Relaxed structures: BaPbS2

A uniaxial stress strained BaPbS2 along [11-20]. Positive strain is tensile. Indices refer to the conventional cell of the ordered crystal (R-3m). On the cubic axes of the simpler crystal in which Ba and Pb aren't told apart, [11-20] is of the type <110>. The atoms and the rest of the lattice relaxed, so that the only stress is the imposed one.

BaPbS2 (R-3m), -1% uniaxial strain along [11-20], relaxed in PBEsol (VASP):
{"group": "C2/m", "cell": {"a": 7.548, "b": 4.304, "c": 7.513, "beta": 109.27}, "sites": [["Ba", "2d", 0, 0.5, 0.5], ["Pb", "2a", 0, 0, 0], ["S", "4i", 0.2455, 0.5, 0.237]]}

BaPbS2 (R-3m), -2% uniaxial strain along [11-20], relaxed in PBEsol (VASP):
{"group": "C2/m", "cell": {"a": 7.565, "b": 4.261, "c": 7.531, "beta": 108.98}, "sites": [["Ba", "2d", 0, 0.5, 0.5], ["Pb", "2a", 0, 0, 0], ["S", "4i", 0.2453, 0.5, 0.237]]}

BaPbS2 (R-3m), -3% uniaxial strain along [11-20], relaxed in PBEsol (VASP):
{"group": "C2/m", "cell": {"a": 7.581, "b": 4.218, "c": 7.549, "beta": 108.68}, "sites": [["Ba", "2d", 0, 0.5, 0.5], ["Pb", "2a", 0, 0, 0], ["S", "4i", 0.2451, 0.5, 0.2371]]}

BaPbS2 (R-3m), -3% uniaxial strain along [11-20], other dimensions held, relaxed in PBEsol (VASP):
{"group": "C2/m", "cell": {"a": 7.531, "b": 4.218, "c": 7.494, "beta": 109.57}, "sites": [["Ba", "2d", 0, 0.5, 0.5], ["Pb", "2a", 0, 0, 0], ["S", "4i", 0.2452, 0.5, 0.2369]]}
